Relaxed structures: TiAu2In

In TiAu2In, every In atom was replaced by Al or Ga. Each began in the structure of TiAu2In, and the atoms and the lattice relaxed within its symmetry.

TiAu2In (Fm-3m), relaxed in PBEsol (VASP):
{"group": "Fm-3m", "cell": {"a": 6.56}, "sites": [["Au", "8c", 0.25, 0.25, 0.25], ["In", "4a", 0, 0, 0], ["Ti", "4b", 0, 0, 0.5]]}

TiAu2In (Fm-3m), relaxed in LDA (GPAW):
{"group": "Fm-3m", "cell": {"a": 6.506}, "sites": [["Au", "8c", 0.25, 0.25, 0.25], ["In", "4a", 0, 0, 0], ["Ti", "4b", 0, 0, 0.5]]}

TiAu2In (Fm-3m), relaxed in r2SCAN (VASP):
{"group": "Fm-3m", "cell": {"a": 6.609}, "sites": [["Au", "8c", 0.25, 0.25, 0.25], ["In", "4a", 0, 0, 0], ["Ti", "4b", 0, 0, 0.5]]}

TiAu2Ga (Fm-3m), unstable to distortion according to a learned potential, relaxed in LDA (GPAW):
{"group": "Fm-3m", "cell": {"a": 6.342}, "sites": [["Au", "8c", 0.25, 0.25, 0.25], ["Ga", "4a", 0, 0, 0], ["Ti", "4b", 0, 0, 0.5]]}

TiAu2Ga (Fm-3m), unstable to distortion according to a learned potential, relaxed in r2SCAN (VASP):
{"group": "Fm-3m", "cell": {"a": 6.425}, "sites": [["Au", "8c", 0.25, 0.25, 0.25], ["Ga", "4a", 0, 0, 0], ["Ti", "4b", 0, 0, 0.5]]}

TiAu2Al (Fm-3m), held on the lattice of TiAu2In, relaxed in PBEsol (VASP):
{"group": "Fm-3m", "cell": {"a": 6.56}, "sites": [["Al", "4a", 0, 0, 0], ["Au", "8c", 0.25, 0.25, 0.25], ["Ti", "4b", 0, 0, 0.5]]}

TiAu2Al (Fm-3m), held on the lattice of TiAu2In, relaxed in LDA (GPAW):
{"group": "Fm-3m", "cell": {"a": 6.506}, "sites": [["Al", "4a", 0, 0, 0], ["Au", "8c", 0.25, 0.25, 0.25], ["Ti", "4b", 0, 0, 0.5]]}

TiAu2Al (Fm-3m), held on the lattice of TiAu2In, relaxed in r2SCAN (VASP):
{"group": "Fm-3m", "cell": {"a": 6.609}, "sites": [["Al", "4a", 0, 0, 0], ["Au", "8c", 0.25, 0.25, 0.25], ["Ti", "4b", 0, 0, 0.5]]}
